Relaxed structures: Cd4Hg2STe5

Biaxial strain was applied to Cd4Hg2STe5 in the (0001) plane. Positive strain is tensile. Indices refer to the conventional cell of the ordered crystal (P3m1). The atoms and the rest of the lattice relaxed, so that the only stress is the imposed one.

Cd4Hg2STe5 (P3m1), relaxed in r2SCAN (our DFT code):
{"group": "P3m1", "cell": {"a": 4.57, "c": 22.338}, "sites": [["Cd", "1a", 0, 0, 0.5079], ["Cd", "1b", "1/3", "2/3", 0.1646], ["Cd", "1b", "1/3", "2/3", 0.679], ["Cd", "1c", "2/3", "1/3", 0.3364], ["Hg", "1a", 0, 0, 0.993], ["Hg", "1c", "2/3", "1/3", 0.8203], ["S", "1b", "1/3", "2/3", 0.7927], ["Te", "1a", 0, 0, 0.1199], ["Te", "1a", 0, 0, 0.6343], ["Te", "1b", "1/3", "2/3", 0.2912], ["Te", "1c", "2/3", "1/3", 0.4628], ["Te", "1c", "2/3", "1/3", 0.9479]]}

Cd4Hg2STe5 (P3m1), relaxed in PBEsol (our DFT code):
{"group": "P3m1", "cell": {"a": 4.521, "c": 22.137}, "sites": [["Cd", "1a", 0, 0, 0.5079], ["Cd", "1b", "1/3", "2/3", 0.1649], ["Cd", "1b", "1/3", "2/3", 0.679], ["Cd", "1c", "2/3", "1/3", 0.3365], ["Hg", "1a", 0, 0, 0.9932], ["Hg", "1c", "2/3", "1/3", 0.8199], ["S", "1b", "1/3", "2/3", 0.7928], ["Te", "1a", 0, 0, 0.1199], ["Te", "1a", 0, 0, 0.6341], ["Te", "1b", "1/3", "2/3", 0.2913], ["Te", "1c", "2/3", "1/3", 0.4628], ["Te", "1c", "2/3", "1/3", 0.9478]]}

Cd4Hg2STe5 (P3m1), relaxed in TM (VASP):
{"group": "P3m1", "cell": {"a": 4.536, "c": 22.186}, "sites": [["Cd", "1a", 0, 0, 0.5082], ["Cd", "1b", "1/3", "2/3", 0.1647], ["Cd", "1b", "1/3", "2/3", 0.6793], ["Cd", "1c", "2/3", "1/3", 0.3366], ["Hg", "1a", 0, 0, 0.9928], ["Hg", "1c", "2/3", "1/3", 0.8191], ["S", "1b", "1/3", "2/3", 0.7936], ["Te", "1a", 0, 0, 0.1196], ["Te", "1a", 0, 0, 0.6346], ["Te", "1b", "1/3", "2/3", 0.2913], ["Te", "1c", "2/3", "1/3", 0.463], ["Te", "1c", "2/3", "1/3", 0.9472]]}

Cd4Hg2STe5 (P3m1), relaxed in HSE06 (our DFT code):
{"group": "P3m1", "cell": {"a": 4.569, "c": 22.359}, "sites": [["Cd", "1a", 0, 0, 0.5075], ["Cd", "1b", "1/3", "2/3", 0.1643], ["Cd", "1b", "1/3", "2/3", 0.6787], ["Cd", "1c", "2/3", "1/3", 0.336], ["Hg", "1a", 0, 0, 0.9932], ["Hg", "1c", "2/3", "1/3", 0.8223], ["S", "1b", "1/3", "2/3", 0.7925], ["Te", "1a", 0, 0, 0.1195], ["Te", "1a", 0, 0, 0.6339], ["Te", "1b", "1/3", "2/3", 0.2909], ["Te", "1c", "2/3", "1/3", 0.4625], ["Te", "1c", "2/3", "1/3", 0.9487]]}

Cd4Hg2STe5 (P3m1), -2% biaxial strain in the (0001) plane, relaxed in r2SCAN (our DFT code):
{"group": "P3m1", "cell": {"a": 4.479, "c": 22.712}, "sites": [["Cd", "1a", 0, 0, 0.5091], ["Cd", "1b", "1/3", "2/3", 0.1659], ["Cd", "1b", "1/3", "2/3", 0.6802], ["Cd", "1c", "2/3", "1/3", 0.3376], ["Hg", "1a", 0, 0, 0.9946], ["Hg", "1c", "2/3", "1/3", 0.8212], ["S", "1b", "1/3", "2/3", 0.7918], ["Te", "1a", 0, 0, 0.1186], ["Te", "1a", 0, 0, 0.6329], ["Te", "1b", "1/3", "2/3", 0.29], ["Te", "1c", "2/3", "1/3", 0.4615], ["Te", "1c", "2/3", "1/3", 0.9467]]}

Cd4Hg2STe5 (P3m1), -2% biaxial strain in the (0001) plane, relaxed in PBEsol (our DFT code):
{"group": "P3m1", "cell": {"a": 4.43, "c": 22.508}, "sites": [["Cd", "1a", 0, 0, 0.5091], ["Cd", "1b", "1/3", "2/3", 0.1661], ["Cd", "1b", "1/3", "2/3", 0.6802], ["Cd", "1c", "2/3", "1/3", 0.3377], ["Hg", "1a", 0, 0, 0.9947], ["Hg", "1c", "2/3", "1/3", 0.821], ["S", "1b", "1/3", "2/3", 0.7919], ["Te", "1a", 0, 0, 0.1186], ["Te", "1a", 0, 0, 0.6328], ["Te", "1b", "1/3", "2/3", 0.29], ["Te", "1c", "2/3", "1/3", 0.4615], ["Te", "1c", "2/3", "1/3", 0.9465]]}

Cd4Hg2STe5 (P3m1), -2% biaxial strain in the (0001) plane, relaxed in TM (VASP):
{"group": "P3m1", "cell": {"a": 4.445, "c": 22.618}, "sites": [["Cd", "1a", 0, 0, 0.5094], ["Cd", "1b", "1/3", "2/3", 0.1662], ["Cd", "1b", "1/3", "2/3", 0.6805], ["Cd", "1c", "2/3", "1/3", 0.3379], ["Hg", "1a", 0, 0, 0.9947], ["Hg", "1c", "2/3", "1/3", 0.8207], ["S", "1b", "1/3", "2/3", 0.7922], ["Te", "1a", 0, 0, 0.1183], ["Te", "1a", 0, 0, 0.6329], ["Te", "1b", "1/3", "2/3", 0.2898], ["Te", "1c", "2/3", "1/3", 0.4614], ["Te", "1c", "2/3", "1/3", 0.946]]}

Cd4Hg2STe5 (P3m1), -2% biaxial strain in the (0001) plane, relaxed in HSE06 (our DFT code):
{"group": "P3m1", "cell": {"a": 4.478, "c": 22.669}, "sites": [["Cd", "1a", 0, 0, 0.5084], ["Cd", "1b", "1/3", "2/3", 0.1652], ["Cd", "1b", "1/3", "2/3", 0.6797], ["Cd", "1c", "2/3", "1/3", 0.3368], ["Hg", "1a", 0, 0, 0.9947], ["Hg", "1c", "2/3", "1/3", 0.8242], ["S", "1b", "1/3", "2/3", 0.7917], ["Te", "1a", 0, 0, 0.1183], ["Te", "1a", 0, 0, 0.6326], ["Te", "1b", "1/3", "2/3", 0.2894], ["Te", "1c", "2/3", "1/3", 0.461], ["Te", "1c", "2/3", "1/3", 0.9479]]}

Cd4Hg2STe5 (P3m1), -1% biaxial strain in the (0001) plane, relaxed in r2SCAN (our DFT code):
{"group": "P3m1", "cell": {"a": 4.525, "c": 22.525}, "sites": [["Cd", "1a", 0, 0, 0.5085], ["Cd", "1b", "1/3", "2/3", 0.1653], ["Cd", "1b", "1/3", "2/3", 0.6796], ["Cd", "1c", "2/3", "1/3", 0.337], ["Hg", "1a", 0, 0, 0.9938], ["Hg", "1c", "2/3", "1/3", 0.8206], ["S", "1b", "1/3", "2/3", 0.7923], ["Te", "1a", 0, 0, 0.1192], ["Te", "1a", 0, 0, 0.6336], ["Te", "1b", "1/3", "2/3", 0.2907], ["Te", "1c", "2/3", "1/3", 0.4622], ["Te", "1c", "2/3", "1/3", 0.9473]]}

Cd4Hg2STe5 (P3m1), -1% biaxial strain in the (0001) plane, relaxed in PBEsol (our DFT code):
{"group": "P3m1", "cell": {"a": 4.476, "c": 22.321}, "sites": [["Cd", "1a", 0, 0, 0.5085], ["Cd", "1b", "1/3", "2/3", 0.1655], ["Cd", "1b", "1/3", "2/3", 0.6796], ["Cd", "1c", "2/3", "1/3", 0.3371], ["Hg", "1a", 0, 0, 0.9939], ["Hg", "1c", "2/3", "1/3", 0.8204], ["S", "1b", "1/3", "2/3", 0.7923], ["Te", "1a", 0, 0, 0.1192], ["Te", "1a", 0, 0, 0.6334], ["Te", "1b", "1/3", "2/3", 0.2907], ["Te", "1c", "2/3", "1/3", 0.4621], ["Te", "1c", "2/3", "1/3", 0.9472]]}

Cd4Hg2STe5 (P3m1), -1% biaxial strain in the (0001) plane, relaxed in TM (VASP):
{"group": "P3m1", "cell": {"a": 4.491, "c": 22.401}, "sites": [["Cd", "1a", 0, 0, 0.5089], ["Cd", "1b", "1/3", "2/3", 0.1654], ["Cd", "1b", "1/3", "2/3", 0.6799], ["Cd", "1c", "2/3", "1/3", 0.3372], ["Hg", "1a", 0, 0, 0.9937], ["Hg", "1c", "2/3", "1/3", 0.8198], ["S", "1b", "1/3", "2/3", 0.793], ["Te", "1a", 0, 0, 0.1189], ["Te", "1a", 0, 0, 0.6338], ["Te", "1b", "1/3", "2/3", 0.2905], ["Te", "1c", "2/3", "1/3", 0.4622], ["Te", "1c", "2/3", "1/3", 0.9466]]}

Cd4Hg2STe5 (P3m1), -1% biaxial strain in the (0001) plane, relaxed in HSE06 (our DFT code):
{"group": "P3m1", "cell": {"a": 4.523, "c": 22.509}, "sites": [["Cd", "1a", 0, 0, 0.5079], ["Cd", "1b", "1/3", "2/3", 0.1647], ["Cd", "1b", "1/3", "2/3", 0.6792], ["Cd", "1c", "2/3", "1/3", 0.3364], ["Hg", "1a", 0, 0, 0.9939], ["Hg", "1c", "2/3", "1/3", 0.8233], ["S", "1b", "1/3", "2/3", 0.7922], ["Te", "1a", 0, 0, 0.1189], ["Te", "1a", 0, 0, 0.6333], ["Te", "1b", "1/3", "2/3", 0.2901], ["Te", "1c", "2/3", "1/3", 0.4617], ["Te", "1c", "2/3", "1/3", 0.9484]]}

Cd4Hg2STe5 (P3m1), +1% biaxial strain in the (0001) plane, relaxed in r2SCAN (our DFT code):
{"group": "P3m1", "cell": {"a": 4.616, "c": 22.137}, "sites": [["Cd", "1a", 0, 0, 0.5072], ["Cd", "1b", "1/3", "2/3", 0.1638], ["Cd", "1b", "1/3", "2/3", 0.6785], ["Cd", "1c", "2/3", "1/3", 0.3356], ["Hg", "1a", 0, 0, 0.9922], ["Hg", "1c", "2/3", "1/3", 0.8203], ["S", "1b", "1/3", "2/3", 0.7933], ["Te", "1a", 0, 0, 0.1204], ["Te", "1a", 0, 0, 0.6349], ["Te", "1b", "1/3", "2/3", 0.2917], ["Te", "1c", "2/3", "1/3", 0.4633], ["Te", "1c", "2/3", "1/3", 0.9488]]}

Cd4Hg2STe5 (P3m1), +1% biaxial strain in the (0001) plane, relaxed in PBEsol (our DFT code):
{"group": "P3m1", "cell": {"a": 4.566, "c": 21.958}, "sites": [["Cd", "1a", 0, 0, 0.5073], ["Cd", "1b", "1/3", "2/3", 0.1643], ["Cd", "1b", "1/3", "2/3", 0.6784], ["Cd", "1c", "2/3", "1/3", 0.3359], ["Hg", "1a", 0, 0, 0.9925], ["Hg", "1c", "2/3", "1/3", 0.8195], ["S", "1b", "1/3", "2/3", 0.7932], ["Te", "1a", 0, 0, 0.1205], ["Te", "1a", 0, 0, 0.6347], ["Te", "1b", "1/3", "2/3", 0.292], ["Te", "1c", "2/3", "1/3", 0.4634], ["Te", "1c", "2/3", "1/3", 0.9484]]}

Cd4Hg2STe5 (P3m1), +1% biaxial strain in the (0001) plane, relaxed in TM (VASP):
{"group": "P3m1", "cell": {"a": 4.582, "c": 21.951}, "sites": [["Cd", "1a", 0, 0, 0.5075], ["Cd", "1b", "1/3", "2/3", 0.1637], ["Cd", "1b", "1/3", "2/3", 0.6788], ["Cd", "1c", "2/3", "1/3", 0.3357], ["Hg", "1a", 0, 0, 0.9918], ["Hg", "1c", "2/3", "1/3", 0.8188], ["S", "1b", "1/3", "2/3", 0.7944], ["Te", "1a", 0, 0, 0.1203], ["Te", "1a", 0, 0, 0.6354], ["Te", "1b", "1/3", "2/3", 0.2919], ["Te", "1c", "2/3", "1/3", 0.4637], ["Te", "1c", "2/3", "1/3", 0.9481]]}

Cd4Hg2STe5 (P3m1), +1% biaxial strain in the (0001) plane, relaxed in HSE06 (our DFT code):
{"group": "P3m1", "cell": {"a": 4.615, "c": 22.196}, "sites": [["Cd", "1a", 0, 0, 0.507], ["Cd", "1b", "1/3", "2/3", 0.1638], ["Cd", "1b", "1/3", "2/3", 0.6782], ["Cd", "1c", "2/3", "1/3", 0.3355], ["Hg", "1a", 0, 0, 0.9926], ["Hg", "1c", "2/3", "1/3", 0.8218], ["S", "1b", "1/3", "2/3", 0.7928], ["Te", "1a", 0, 0, 0.1201], ["Te", "1a", 0, 0, 0.6345], ["Te", "1b", "1/3", "2/3", 0.2915], ["Te", "1c", "2/3", "1/3", 0.463], ["Te", "1c", "2/3", "1/3", 0.9492]]}

Cd4Hg2STe5 (P3m1), +2% biaxial strain in the (0001) plane, relaxed in r2SCAN (our DFT code):
{"group": "P3m1", "cell": {"a": 4.662, "c": 21.964}, "sites": [["Cd", "1a", 0, 0, 0.5067], ["Cd", "1b", "1/3", "2/3", 0.1633], ["Cd", "1b", "1/3", "2/3", 0.6779], ["Cd", "1c", "2/3", "1/3", 0.3351], ["Hg", "1a", 0, 0, 0.9915], ["Hg", "1c", "2/3", "1/3", 0.8198], ["S", "1b", "1/3", "2/3", 0.7936], ["Te", "1a", 0, 0, 0.121], ["Te", "1a", 0, 0, 0.6355], ["Te", "1b", "1/3", "2/3", 0.2923], ["Te", "1c", "2/3", "1/3", 0.4639], ["Te", "1c", "2/3", "1/3", 0.9493]]}

Cd4Hg2STe5 (P3m1), +2% biaxial strain in the (0001) plane, relaxed in PBEsol (our DFT code):
{"group": "P3m1", "cell": {"a": 4.611, "c": 21.758}, "sites": [["Cd", "1a", 0, 0, 0.5066], ["Cd", "1b", "1/3", "2/3", 0.1635], ["Cd", "1b", "1/3", "2/3", 0.6778], ["Cd", "1c", "2/3", "1/3", 0.3352], ["Hg", "1a", 0, 0, 0.9917], ["Hg", "1c", "2/3", "1/3", 0.8194], ["S", "1b", "1/3", "2/3", 0.7937], ["Te", "1a", 0, 0, 0.1212], ["Te", "1a", 0, 0, 0.6353], ["Te", "1b", "1/3", "2/3", 0.2925], ["Te", "1c", "2/3", "1/3", 0.464], ["Te", "1c", "2/3", "1/3", 0.9492]]}

Cd4Hg2STe5 (P3m1), +2% biaxial strain in the (0001) plane, relaxed in TM (VASP):
{"group": "P3m1", "cell": {"a": 4.627, "c": 21.735}, "sites": [["Cd", "1a", 0, 0, 0.5069], ["Cd", "1b", "1/3", "2/3", 0.1629], ["Cd", "1b", "1/3", "2/3", 0.6782], ["Cd", "1c", "2/3", "1/3", 0.335], ["Hg", "1a", 0, 0, 0.9908], ["Hg", "1c", "2/3", "1/3", 0.8183], ["S", "1b", "1/3", "2/3", 0.795], ["Te", "1a", 0, 0, 0.1209], ["Te", "1a", 0, 0, 0.6362], ["Te", "1b", "1/3", "2/3", 0.2926], ["Te", "1c", "2/3", "1/3", 0.4644], ["Te", "1c", "2/3", "1/3", 0.9488]]}

Cd4Hg2STe5 (P3m1), +2% biaxial strain in the (0001) plane, relaxed in HSE06 (our DFT code):
{"group": "P3m1", "cell": {"a": 4.66, "c": 22.031}, "sites": [["Cd", "1a", 0, 0, 0.5064], ["Cd", "1b", "1/3", "2/3", 0.1633], ["Cd", "1b", "1/3", "2/3", 0.6776], ["Cd", "1c", "2/3", "1/3", 0.335], ["Hg", "1a", 0, 0, 0.992], ["Hg", "1c", "2/3", "1/3", 0.8214], ["S", "1b", "1/3", "2/3", 0.7932], ["Te", "1a", 0, 0, 0.1207], ["Te", "1a", 0, 0, 0.635], ["Te", "1b", "1/3", "2/3", 0.292], ["Te", "1c", "2/3", "1/3", 0.4636], ["Te", "1c", "2/3", "1/3", 0.9498]]}

Cd4Hg2STe5 (P3m1), +2% biaxial strain in the (0001) plane, other dimensions held, relaxed in r2SCAN (our DFT code):
{"group": "P3m1", "cell": {"a": 4.662, "c": 22.332}, "sites": [["Cd", "1a", 0, 0, 0.5071], ["Cd", "1b", "1/3", "2/3", 0.1639], ["Cd", "1b", "1/3", "2/3", 0.6782], ["Cd", "1c", "2/3", "1/3", 0.3356], ["Hg", "1a", 0, 0, 0.9923], ["Hg", "1c", "2/3", "1/3", 0.8208], ["S", "1b", "1/3", "2/3", 0.7927], ["Te", "1a", 0, 0, 0.1206], ["Te", "1a", 0, 0, 0.6347], ["Te", "1b", "1/3", "2/3", 0.2918], ["Te", "1c", "2/3", "1/3", 0.4633], ["Te", "1c", "2/3", "1/3", 0.949]]}

Cd4Hg2STe5 (P3m1), +2% biaxial strain in the (0001) plane, other dimensions held, relaxed in PBEsol (our DFT code):
{"group": "P3m1", "cell": {"a": 4.611, "c": 22.137}, "sites": [["Cd", "1a", 0, 0, 0.5071], ["Cd", "1b", "1/3", "2/3", 0.1643], ["Cd", "1b", "1/3", "2/3", 0.6781], ["Cd", "1c", "2/3", "1/3", 0.3358], ["Hg", "1a", 0, 0, 0.9926], ["Hg", "1c", "2/3", "1/3", 0.8201], ["S", "1b", "1/3", "2/3", 0.7926], ["Te", "1a", 0, 0, 0.1207], ["Te", "1a", 0, 0, 0.6345], ["Te", "1b", "1/3", "2/3", 0.292], ["Te", "1c", "2/3", "1/3", 0.4633], ["Te", "1c", "2/3", "1/3", 0.9488]]}

Cd4Hg2STe5 (P3m1), +2% biaxial strain in the (0001) plane, other dimensions held, relaxed in TM (VASP):
{"group": "P3m1", "cell": {"a": 4.627, "c": 22.185}, "sites": [["Cd", "1a", 0, 0, 0.5074], ["Cd", "1b", "1/3", "2/3", 0.1639], ["Cd", "1b", "1/3", "2/3", 0.6784], ["Cd", "1c", "2/3", "1/3", 0.3357], ["Hg", "1a", 0, 0, 0.9921], ["Hg", "1c", "2/3", "1/3", 0.8196], ["S", "1b", "1/3", "2/3", 0.7935], ["Te", "1a", 0, 0, 0.1204], ["Te", "1a", 0, 0, 0.635], ["Te", "1b", "1/3", "2/3", 0.2919], ["Te", "1c", "2/3", "1/3", 0.4635], ["Te", "1c", "2/3", "1/3", 0.9485]]}

Cd4Hg2STe5 (P3m1), +2% biaxial strain in the (0001) plane, other dimensions held, relaxed in HSE06 (our DFT code):
{"group": "P3m1", "cell": {"a": 4.66, "c": 22.359}, "sites": [["Cd", "1a", 0, 0, 0.5068], ["Cd", "1b", "1/3", "2/3", 0.1638], ["Cd", "1b", "1/3", "2/3", 0.6779], ["Cd", "1c", "2/3", "1/3", 0.3354], ["Hg", "1a", 0, 0, 0.9927], ["Hg", "1c", "2/3", "1/3", 0.8223], ["S", "1b", "1/3", "2/3", 0.7924], ["Te", "1a", 0, 0, 0.1203], ["Te", "1a", 0, 0, 0.6344], ["Te", "1b", "1/3", "2/3", 0.2915], ["Te", "1c", "2/3", "1/3", 0.463], ["Te", "1c", "2/3", "1/3", 0.9495]]}
